Computed properties of Na3F2Cl (C2/c)

This crystal was modelled from Na3F2Cl (Immm; itself made from NaF by substitution) by rearranging the F and Cl atoms into a pattern of space group C2/c.

PBEsol: plane-wave DFT (our DFT code), gave the structure
HSE06@PBE: hybrid DFT (GPAW), at the PBEsol geometry
PET-MAD-S 1.6: machine-learned potential, relaxed for itself
r2SCAN: meta-GGA DFT (our DFT code), relaxed for itself

Computing times, on virtual CPUs of a shared Intel Xeon (Granite Rapids) server
Method | k-points | One run
PBEsol (our DFT code) | 5×5×4 | 81 s on 1 CPU
r2SCAN (our DFT code) | 5×5×4 | 41 s on 1 CPU
HSE06@PBE (GPAW) | 3×3×2 | not given
PET-MAD-S 1.6 | n/a | 1.6 s on 1 CPU
One run is the wall time to compute the 12-atom cell from scratch, at fixed geometry with those k-points, plus any analysis of its bands, orbitals and charges, which differs between methods.

The crystal is monoclinic, C2/c (No. 15), with a = 6.059 Å, b = 10.911 Å, c = 6.085 Å, β = 108.7°. Its sites are F 4e (0, 0.6019, 1/4), 4e (0, 0.2555, 1/4); Cl 4e (0, 0.0755, 3/4); Na 8f (0.218, 0.6039, 0.017), 4c (1/4, 1/4, 0). Na has 2 Cl at 2.60 to 2.72 and 4 F at 2.23 to 2.84 Å.

Property | Method and value
Band gap (eV) | PBEsol gives 4.91, HSE06@PBE gives 6.44, r2SCAN gives 5.81
Formation energy (eV/atom) | PBEsol gives −2.349, PET-MAD-S 1.6 gives −2.604, r2SCAN gives −2.581
Volume per atom (Å³) | PBEsol gives 15.88, PET-MAD-S 1.6 gives 15.65, r2SCAN gives 15.68
Bulk modulus (GPa) | PBEsol gives 25, PET-MAD-S 1.6 gives 24
Harmonic-mean electron mass (m_e) | PBEsol gives 0.487, r2SCAN gives 0.503
Mean electronic permittivity | PBEsol gives 2.16
Shear modulus (GPa) | PBEsol gives 16, PET-MAD-S 1.6 gives 14

In PBEsol the gap is direct in this ordered cell; the valence edge is mainly Cl p; the conduction edge is mainly Na s.

At 0 K, PBEsol finds it unstable, with imaginary vibration at the zone centre (down to 28i cm⁻¹). In PBEsol another ordering, of space group C2/m, lies 6 meV/atom lower.